Relaxed structures: ScTiAl6

One point defect at a time was put into ScTiAl6: Ti vacancy; Al-on-Ti antisite. The perfect cell has 64 atoms. Its lattice was held, and the atoms relaxed.

ScTiAl6 (P4/mmm), relaxed in r2SCAN+D3(BJ)-ATM:
{"group": "P4/mmm", "cell": {"a": 4.005, "c": 7.997}, "sites": [["Al", "1c", 0.5, 0.5, 0], ["Al", "1d", 0.5, 0.5, 0.5], ["Al", "4i", 0, 0.5, 0.2565], ["Sc", "1a", 0, 0, 0], ["Ti", "1b", 0, 0, 0.5]]}

A neutral Ti vacancy in ScTiAl6 (P4/mmm), 64-atom cell, relaxed in r2SCAN:
{"group": "I4/mmm", "cell": {"a": 11.377, "c": 16.067}, "sites": [["Al", "8i", 0, 0.2502, 0], ["Al", "8j", 0, 0.2484, 0.5], ["Al", "16m", 0.1232, 0.1232, 0.3806], ["Al", "16m", 0.1251, 0.1251, 0.1222], ["Al", "16n", 0, 0.2492, 0.25], ["Al", "32o", 0.1254, 0.3745, 0.3786], ["Sc", "4d", 0, 0.5, 0.25], ["Sc", "4e", 0, 0, 0.2501], ["Sc", "8f", 0.25, 0.25, 0.25], ["Ti", "2a", 0, 0, 0], ["Ti", "4c", 0, 0.5, 0], ["Ti", "8h", 0.2493, 0.2493, 0]]}

A neutral Ti vacancy in ScTiAl6 (P4/mmm), 64-atom cell, relaxed in PBEsol:
{"group": "I4/mmm", "cell": {"a": 11.346, "c": 16.025}, "sites": [["Al", "8i", 0, 0.2502, 0], ["Al", "8j", 0, 0.2482, 0.5], ["Al", "16m", 0.1231, 0.1231, 0.3806], ["Al", "16m", 0.1251, 0.1251, 0.1223], ["Al", "16n", 0, 0.2492, 0.2501], ["Al", "32o", 0.1253, 0.3745, 0.3784], ["Sc", "4d", 0, 0.5, 0.25], ["Sc", "4e", 0, 0, 0.2501], ["Sc", "8f", 0.25, 0.25, 0.25], ["Ti", "2a", 0, 0, 0], ["Ti", "4c", 0, 0.5, 0], ["Ti", "8h", 0.2493, 0.2493, 0]]}

A neutral Ti vacancy in ScTiAl6 (P4/mmm), 64-atom cell, relaxed in r2SCAN+D3(BJ)-ATM:
{"group": "I4/mmm", "cell": {"a": 11.327, "c": 15.994}, "sites": [["Al", "8i", 0, 0.2502, 0], ["Al", "8j", 0, 0.2482, 0.5], ["Al", "16m", 0.1231, 0.1231, 0.3806], ["Al", "16m", 0.1251, 0.1251, 0.1223], ["Al", "16n", 0, 0.2491, 0.25], ["Al", "32o", 0.1254, 0.3745, 0.3784], ["Sc", "4d", 0, 0.5, 0.25], ["Sc", "4e", 0, 0, 0.25], ["Sc", "8f", 0.25, 0.25, 0.25], ["Ti", "2a", 0, 0, 0], ["Ti", "4c", 0, 0.5, 0], ["Ti", "8h", 0.2492, 0.2492, 0]]}

A neutral Al-on-Ti antisite in ScTiAl6 (P4/mmm), 64-atom cell, relaxed in r2SCAN:
{"group": "I4/mmm", "cell": {"a": 11.377, "c": 16.067}, "sites": [["Al", "2b", 0, 0, 0.5], ["Al", "8i", 0, 0.2502, 0], ["Al", "8j", 0, 0.2491, 0.5], ["Al", "16m", 0.1247, 0.1247, 0.3793], ["Al", "16m", 0.1249, 0.1249, 0.1221], ["Al", "16n", 0, 0.2494, 0.2495], ["Al", "32o", 0.125, 0.3744, 0.1214], ["Sc", "4d", 0, 0.5, 0.25], ["Sc", "4e", 0, 0, 0.249], ["Sc", "8f", 0.25, 0.25, 0.25], ["Ti", "2a", 0, 0, 0], ["Ti", "4c", 0, 0.5, 0], ["Ti", "8h", 0.2474, 0.2474, 0]]}

A neutral Al-on-Ti antisite in ScTiAl6 (P4/mmm), 64-atom cell, relaxed in PBEsol:
{"group": "I4/mmm", "cell": {"a": 11.346, "c": 16.025}, "sites": [["Al", "2b", 0, 0, 0.5], ["Al", "8i", 0, 0.2501, 0], ["Al", "8j", 0, 0.2495, 0.5], ["Al", "16m", 0.1249, 0.1249, 0.1222], ["Al", "16m", 0.125, 0.125, 0.3788], ["Al", "16n", 0, 0.2495, 0.2495], ["Al", "32o", 0.125, 0.3744, 0.1215], ["Sc", "4d", 0, 0.5, 0.25], ["Sc", "4e", 0, 0, 0.2489], ["Sc", "8f", 0.25, 0.25, 0.25], ["Ti", "2a", 0, 0, 0], ["Ti", "4c", 0, 0.5, 0], ["Ti", "8h", 0.2475, 0.2475, 0]]}

A neutral Al-on-Ti antisite in ScTiAl6 (P4/mmm), 64-atom cell, relaxed in r2SCAN+D3(BJ)-ATM:
{"group": "I4/mmm", "cell": {"a": 11.327, "c": 15.994}, "sites": [["Al", "2b", 0, 0, 0.5], ["Al", "8i", 0, 0.2501, 0], ["Al", "8j", 0, 0.249, 0.5], ["Al", "16m", 0.1247, 0.1247, 0.3793], ["Al", "16m", 0.1249, 0.1249, 0.1222], ["Al", "16n", 0, 0.2494, 0.2495], ["Al", "32o", 0.1251, 0.3744, 0.1214], ["Sc", "4d", 0, 0.5, 0.25], ["Sc", "4e", 0, 0, 0.2489], ["Sc", "8f", 0.25, 0.25, 0.25], ["Ti", "2a", 0, 0, 0], ["Ti", "4c", 0, 0.5, 0], ["Ti", "8h", 0.2473, 0.2473, 0]]}
